Crystal record: Ag2GeWSe6 (R3)

Ag2GeWSe6 was modelled from Li2GeMoS6 (R3; itself made from LiAsO3 by substitution) by replacing Mo by W, then replacing S by Se, then replacing Li by Ag.

How was it computed?
GPAW relaxed the cell in PBEsol, with GPAW's PBE PAW data sets, plane waves to 500 eV, Gaussian smearing of 0.02 eV. A copy was also relaxed with the machine-learned potential PET-OMat-S.

Computing times, on virtual CPUs of a shared server
Method | k-points | One run
PBEsol (GPAW) | 5×5×5 | 2.4 min on 2 CPUs
r2SCAN (VASP) | 5×5×5 | not given
PET-OMat-S | n/a | under 1 s on 1 CPU
One run is the wall time to compute the 10-atom cell from scratch, at fixed geometry with those k-points, plus any analysis of its bands, orbitals and charges, which differs between methods.

Where are the atoms?
The crystal is trigonal (R3). Its primitive cell in extended XYZ format, in Å:
10
Lattice="3.2664 1.8859 5.9699 -3.2664 1.8859 5.9699 0 -3.7717 5.9699" pbc="T T T"
Ag 0 0 2.435
Ag 0 0 15.448
Se 0.857 -1.962 10.492
Se -2.128 0.239 10.492
Se -1.384 -1.764 7.425
Se -0.836 2.081 7.425
Se 2.22 -0.316 7.425
Se 1.271 1.723 10.492
Ge 0 0 6.331
W 0 0 11.585

Ag has 6 Se at 2.62 to 2.89 Å; Ge has 6 Se at 2.49 to 2.70 Å; W has 6 Se at 2.40 to 2.61 Å.

What is known of its stability?
At 0 K, PET-OMat-S finds no imaginary vibration in a supercell of 80 atoms.

What does the calculation predict?
Property | PBEsol | PET-OMat-S
Formation energy (eV/atom) | −0.129 | −0.122
Volume per atom (Å³) | 22.06 | 23.76
Bulk modulus (GPa) | n/a | 44

It has no band gap in PBEsol.